Relaxed structures: PbSrNb2O6

Films of PbSrNb2O6 with (100) faces were cut to different thicknesses. Each has the bulk's composition, and bare surfaces. Indices refer to the conventional cell of the ordered crystal (I-42m). On the cubic axes of the simpler crystal in which Sr and Pb aren't told apart, (100) is of the type {110}. The in-plane lattice was held at the bulk's, and all atoms relaxed.

The (100) surface of PbSrNb2O6 (I-42m), 5.7 Å film, relaxed in PBE:
20
Lattice="8.1688 0 0 0 5.7427 0 0 0 18.441" pbc="T T F"
Pb 4.084 2.871 6.288
O 6.073 1.469 6.757
O 2.096 4.274 6.757
Sr 0 2.871 7.509
O 0 0 7.844
Nb 6.088 0.138 8.034
Nb 2.08 5.605 8.034
O 4.084 0 8.146
O 2.002 1.866 8.727
O 6.167 3.877 8.727
O 6.087 1.006 9.714
O 2.082 4.737 9.714
O 0 2.871 10.295
Nb 2.004 2.733 10.407
Nb 6.165 3.009 10.407
O 4.084 2.871 10.597
Sr 4.084 0 10.932
O 1.989 1.403 11.684
O 6.18 4.34 11.684
Pb 0 0 12.153

The (100) surface of PbSrNb2O6 (I-42m), 8.6 Å film, relaxed in PBE:
30
Lattice="8.1688 0 0 0 5.7427 0 0 0 21.3121" pbc="T T F"
Pb 4.084 2.871 6.368
O 6.128 1.465 6.64
O 2.041 4.277 6.64
Sr 0 2.871 7.707
O 0 0 7.814
Nb 6.075 0.098 7.883
Nb 2.094 5.645 7.883
O 4.084 0 7.98
O 1.945 1.685 9.032
O 6.224 4.057 9.032
O 6.124 1.154 9.516
O 2.045 4.589 9.516
Pb 0 0 10.656
Sr 4.084 0 10.656
O 0 2.871 10.656
Nb 2.072 2.871 10.656
O 4.084 2.871 10.656
Nb 6.097 2.871 10.656
O 2.045 1.154 11.796
O 6.124 4.589 11.796
O 6.224 1.685 12.28
O 1.945 4.057 12.28
O 4.084 0 13.332
Nb 2.094 0.098 13.429
Nb 6.075 5.645 13.429
O 0 0 13.498
Sr 0 2.871 13.605
O 2.041 1.465 14.673
O 6.128 4.277 14.673
Pb 4.084 2.871 14.944

The (100) surface of PbSrNb2O6 (I-42m), 11.5 Å film, relaxed in PBE:
40
Lattice="8.1688 0 0 0 5.7427 0 0 0 24.1832" pbc="T T F"
Pb 4.084 2.871 6.277
O 6.131 1.499 6.659
O 2.038 4.243 6.659
Sr 0 2.871 7.642
O 0 0 7.819
Nb 6.069 0.117 7.888
Nb 2.1 5.625 7.888
O 4.084 0 7.997
O 1.935 1.661 9.049
O 6.234 4.081 9.049
O 6.144 1.152 9.534
O 2.024 4.591 9.534
Pb 0 0 10.649
Nb 2.056 2.822 10.635
Nb 6.113 2.92 10.635
Sr 4.084 0 10.719
O 0 2.871 10.701
O 4.084 2.871 10.664
O 2.049 1.256 11.904
O 6.12 4.486 11.904
O 6.133 1.615 12.28
O 2.036 4.128 12.28
O 0 0 13.519
O 4.084 0 13.482
Nb 6.14 0.049 13.548
Sr 0 2.871 13.464
Pb 4.084 2.871 13.534
Nb 2.029 5.694 13.548
O 2.06 1.719 14.649
O 6.109 4.024 14.649
O 6.02 1.21 15.134
O 2.149 4.533 15.134
O 0 2.871 16.186
Nb 1.985 2.754 16.295
Nb 6.184 2.989 16.295
O 4.084 2.871 16.364
Sr 4.084 0 16.541
O 2.047 1.372 17.524
O 6.122 4.371 17.524
Pb 0 0 17.906
